In2ClBr (P4/mmm)

This crystal was derived from Tl2ClBr (P4/mmm; itself made from TlCl by substitution) by replacing Tl by In.

How was it computed?
We optimised the atoms and lattice with plane-wave PBE in VASP, keeping the symmetry. We then ran G0W0@PBE (ABINIT) and r2SCAN (GPAW) on the result. For comparison we relaxed it with the machine-learned potential PET-MAD-S 1.6.

Computing times, on virtual CPUs of a shared server
Method | k-points | One run
PBE (VASP) | 7×7×4 | not given
r2SCAN (GPAW) | 7×7×4 | 4.8 min on 2 CPUs
HSE06@PBE (GPAW) | 4×4×2 | 85 s on 2 CPUs
G0W0@PBE (ABINIT) | 3×3×2 | not given
PET-MAD-S 1.6 | n/a | under 1 s on 1 CPU
One run is the wall time to compute the 4-atom cell from scratch, at fixed geometry with those k-points, plus any analysis of its bands, orbitals and charges, which differs between methods.

A machine-learned potential finds that this structure, once disturbed, distorts and gains at least 54 meV per atom. The G0W0@PBE gap is rough, as its k-mesh is coarse. The formation energy's elemental references include the Br2 molecule.

What does the calculation predict?
Property | Method and value
Band gap (eV) | PBE gives 1.13, G0W0@PBE gives 2.02, r2SCAN gives 1.44
Formation energy (eV/atom) | PBE gives −0.748, PET-MAD-S 1.6 gives −0.868
Volume per atom (Å³) | PBE gives 30.30, PET-MAD-S 1.6 gives 29.54
Harmonic-mean hole mass (m_e) | PBE gives 0.27
Highest TO phonon at Γ (cm⁻¹) | PBE gives 126, PET-MAD-S 1.6 gives 129

In PBE the gap is direct; the valence edge is mainly In s, Br p and Cl p; the conduction edge is mainly In p.

What is known of its stability?
At 0 K, PBE finds it unstable, with imaginary vibration at the zone centre (down to 36i cm⁻¹), though local-orbital WC in the program SIESTA finds no imaginary vibration at the zone centre.

Where are the atoms?
The crystal is tetragonal (P4/mmm). Its primitive cell in extended XYZ format, in Å:
4
Lattice="3.9308 0 0 0 3.9308 0 0 0 7.843" pbc="T T T"
Cl 1.965 1.965 3.921
Br 1.965 1.965 0
In 0 0 5.8
In 0 0 2.043